Magnetic moments of EuRe4B4 (P42/n)

The starting structure is that of NdOs4B4 (P42/n), with Nd replaced by Eu, and Os replaced by Re.

Method
VASP relaxed the atoms and the lattice in PBE+U, with PBE PAW potentials (B, Eu, Re), a 520 eV cutoff, Gaussian smearing of 0.1 eV, U = 6 eV on Eu f and 4×4×6 k-points along the computed cell's own vectors. The spins are collinear and spin–orbit coupling is left out, so no moment has an orbital part. An atom's moment is the part within a sphere round it, so the atoms' moments needn't add up to the cell's. In a test, a search of spin orders like the one below ended with antiparallel spins for three in four known antiferromagnets, and with parallel ones for seven in eight ferromagnets.

Computing times, on virtual CPUs of a shared server
Method | k-points | Work | Runs | Total CPU time
PBE+U (VASP) | 4×4×6 | 1 cell of 18 atoms, relaxed | 4 | 5.2 h
A total includes any relaxation, mostly from another method's geometry, and further runs for band edges, spin states, other properties or references, whose cells and meshes can differ.

The PBE+U formation energy is against the pure elements, each relaxed by the same method, and has no fitted corrections. In a test on known compounds, such values lay typically 0.05 eV per atom from measured enthalpies, and over 0.18 in one case of ten. It doesn't show whether the crystal is stable against other compounds.

Structure
The crystal is tetragonal, P42/n (No. 86, origin choice 1), with a = 7.487 Å, c = 4.239 Å. These and the sites are of the conventional cell, and the computed one has 18 atoms.

Element | Site | Position | Spin moment in PBE+U (μB)
B | 8g | 0.1723, 0.6875, 0.1334 | 0.00
Eu | 2b | 0, 0, 1/2 | 6.65
Re | 8g | 0.1264, 0.3679, 0.1380 | 0.01

Results
Property | Method and value
Net spin moment of the 18-atom cell | PBE+U gives 14.07 μB
Formation energy | PBE+U gives −0.240 eV/atom
Volume | PBE+U gives 13.20 Å³ per atom

In PBE+U the state given has parallel spins, and no gap or one of under 0.1 eV. Its spins started with sizes of 7 μB on Eu. The crystal was first relaxed from a start with parallel spins, and one other pattern of signs was then tried at that geometry. The first state is the one given. The other had antiparallel spins that cancel, and lay 3 meV per atom of Eu above it. So small a difference leaves the true order open. The relaxation kept the symmetry of the atoms and their starting spins. Any distortions of under 0.02 Å were then averaged out.